Tetragonal Zr4Cu4Si3GeAs4 from first principles

Zr4Cu4Si3GeAs4 was modelled from ZrCuGeAs (P4/nmm) by replacing 75% of the Ge by Si in an ordered pattern.

We optimised the atoms and lattice with plane-wave r2SCAN in VASP, keeping the symmetry. For comparison we relaxed it with PBEsol (GPAW), the machine-learned potential PET-OMat-S and SOGGA (VASP).

Computing times, on virtual CPUs of a shared Intel Xeon server
Method | k-points | One run
r2SCAN (VASP) | 6×6×6 | not given
PBEsol (GPAW) | 6×6×6 | 4 min on 8 CPUs
SOGGA (VASP) | 6×6×6 | not given
HSE06 (VASP) | 6×6×6 | not given
PET-OMat-S | n/a | under 1 s on 1 CPU
One run is the wall time to compute the 16-atom cell from scratch, at fixed geometry with those k-points, plus any analysis of its bands, orbitals and charges, which differs between methods. HSE06 (VASP) takes its exact exchange from every second k-point along each axis.

SOGGA is a GGA for solids, which keeps the gradient expansion to second order.

data_Zr4Cu4Si3GeAs4
_symmetry_space_group_name_H-M 'I-42m'
_symmetry_Int_Tables_number 121
_cell_length_a 5.18
_cell_length_b 5.18
_cell_length_c 19.44
_cell_angle_alpha 90
_cell_angle_beta 90
_cell_angle_gamma 90
loop_
_atom_site_label
_atom_site_fract_x
_atom_site_fract_y
_atom_site_fract_z
Cu1 0 0.5 0.25
Cu2 0 0 0.2502
Si1 0 0.5 0
Ge1 0 0 0
Si2 0 0 0.5
As1 0.2493 0.2493 0.1622
Zr1 0.248 0.248 0.389

At 0 K, PET-OMat-S finds no imaginary vibration in a supercell of 64 atoms.

Formation energy (eV/atom): r2SCAN gives −0.678, PBEsol gives −0.684, PET-OMat-S gives −0.606, SOGGA gives −0.722
Volume per atom (Å³): r2SCAN gives 16.30, PBEsol gives 15.87, PET-OMat-S gives 16.41, SOGGA gives 15.67
Bulk modulus (GPa): PET-OMat-S gives 124

It has no band gap in r2SCAN. It has none in HSE06 either.